Relaxed structures: Ti2Ga

One point defect at a time was put into Ti2Ga: Ga-on-Ti antisite; Ga vacancy; Ti-on-Ga antisite. The perfect cell has 27 atoms. Its lattice was held, and the atoms relaxed.

Ti2Ga (I4/mmm), relaxed in r2SCAN+SOC:
{"group": "I4/mmm", "cell": {"a": 3.187, "c": 9.559}, "sites": [["Ga", "2a", 0, 0, 0], ["Ti", "4e", 0, 0, 0.3359]]}

A neutral Ga-on-Ti antisite in Ti2Ga (I4/mmm), 27-atom cell, relaxed in r2SCAN:
{"group": "I4mm", "cell": {"a": 9.558, "c": 9.559}, "sites": [["Ga", "2a", 0, 0, 0.0128], ["Ga", "2a", 0, 0, 0.3587], ["Ga", "8c", 0.1597, 0.1597, 0.8209], ["Ga", "8d", 0, 0.3388, 0.34], ["Ti", "2a", 0, 0, 0.6528], ["Ti", "8c", 0.1627, 0.1627, 0.1779], ["Ti", "8c", 0.1744, 0.1744, 0.4965], ["Ti", "8d", 0, 0.3207, 0.9951], ["Ti", "8d", 0, 0.3386, 0.6636]]}

A neutral Ga-on-Ti antisite in Ti2Ga (I4/mmm), 27-atom cell, relaxed in PBEsol:
{"group": "I4mm", "cell": {"a": 9.528, "c": 9.412}, "sites": [["Ga", "2a", 0, 0, 0.3422], ["Ga", "2a", 0, 0, 0.6929], ["Ga", "8c", 0.1613, 0.1613, 0.1536], ["Ga", "8d", 0, 0.338, 0.6736], ["Ti", "2a", 0, 0, 0.988], ["Ti", "8c", 0.1619, 0.1619, 0.5106], ["Ti", "8c", 0.1742, 0.1742, 0.8314], ["Ti", "8d", 0, 0.3209, 0.3285], ["Ti", "8d", 0, 0.3395, 0.9965]]}

A neutral Ga-on-Ti antisite in Ti2Ga (I4/mmm), 27-atom cell, relaxed in r2SCAN+SOC:
{"group": "I4mm", "cell": {"a": 9.56, "c": 9.559}, "sites": [["Ga", "2a", 0, 0, 0.3463], ["Ga", "2a", 0, 0, 0.6921], ["Ga", "8c", 0.1596, 0.1596, 0.1541], ["Ga", "8d", 0, 0.3389, 0.6734], ["Ti", "2a", 0, 0, 0.986], ["Ti", "8c", 0.1628, 0.1628, 0.5113], ["Ti", "8c", 0.1745, 0.1745, 0.8298], ["Ti", "8d", 0, 0.3205, 0.3284], ["Ti", "8d", 0, 0.3386, 0.9968]]}

A neutral Ga vacancy in Ti2Ga (I4/mmm), 27-atom cell, relaxed in r2SCAN:
{"group": "I4/mmm", "cell": {"a": 9.558, "c": 9.559}, "sites": [["Ga", "8h", 0.181, 0.181, 0.5], ["Ga", "8i", 0, 0.3209, 0], ["Ti", "4e", 0, 0, 0.3603], ["Ti", "16m", 0.1548, 0.1548, 0.1708], ["Ti", "16n", 0, 0.3372, 0.3402]]}

A neutral Ga vacancy in Ti2Ga (I4/mmm), 27-atom cell, relaxed in PBEsol:
{"group": "I4/mmm", "cell": {"a": 9.528, "c": 9.412}, "sites": [["Ga", "8h", 0.1819, 0.1819, 0.5], ["Ga", "8i", 0, 0.3222, 0], ["Ti", "4e", 0, 0, 0.3629], ["Ti", "16m", 0.1536, 0.1536, 0.1709], ["Ti", "16n", 0, 0.337, 0.3397]]}

A neutral Ga vacancy in Ti2Ga (I4/mmm), 27-atom cell, relaxed in r2SCAN+SOC:
{"group": "I4/mmm", "cell": {"a": 9.56, "c": 9.559}, "sites": [["Ga", "8h", 0.1809, 0.1809, 0.5], ["Ga", "8i", 0, 0.3211, 0], ["Ti", "4e", 0, 0, 0.3603], ["Ti", "16m", 0.1549, 0.1549, 0.1708], ["Ti", "16n", 0, 0.3371, 0.3401]]}

A neutral Ti-on-Ga antisite in Ti2Ga (I4/mmm), 27-atom cell, relaxed in r2SCAN:
{"group": "I4/mmm", "cell": {"a": 9.558, "c": 9.559}, "sites": [["Ga", "8h", 0.1743, 0.1743, 0.5], ["Ga", "8i", 0, 0.3117, 0], ["Ti", "2a", 0, 0, 0], ["Ti", "4e", 0, 0, 0.3469], ["Ti", "16m", 0.1638, 0.1638, 0.1759], ["Ti", "16n", 0, 0.3422, 0.3435]]}

A neutral Ti-on-Ga antisite in Ti2Ga (I4/mmm), 27-atom cell, relaxed in PBEsol:
{"group": "I4/mmm", "cell": {"a": 9.528, "c": 9.412}, "sites": [["Ga", "8h", 0.1772, 0.1772, 0.5], ["Ga", "8i", 0, 0.3096, 0], ["Ti", "2a", 0, 0, 0], ["Ti", "4e", 0, 0, 0.352], ["Ti", "16m", 0.1621, 0.1621, 0.1794], ["Ti", "16n", 0, 0.3437, 0.3447]]}

A neutral Ti-on-Ga antisite in Ti2Ga (I4/mmm), 27-atom cell, relaxed in r2SCAN+SOC:
{"group": "I4/mmm", "cell": {"a": 9.56, "c": 9.559}, "sites": [["Ga", "8h", 0.1742, 0.1742, 0.5], ["Ga", "8i", 0, 0.3119, 0], ["Ti", "2a", 0, 0, 0], ["Ti", "4e", 0, 0, 0.3469], ["Ti", "16m", 0.1638, 0.1638, 0.1758], ["Ti", "16n", 0, 0.342, 0.3434]]}
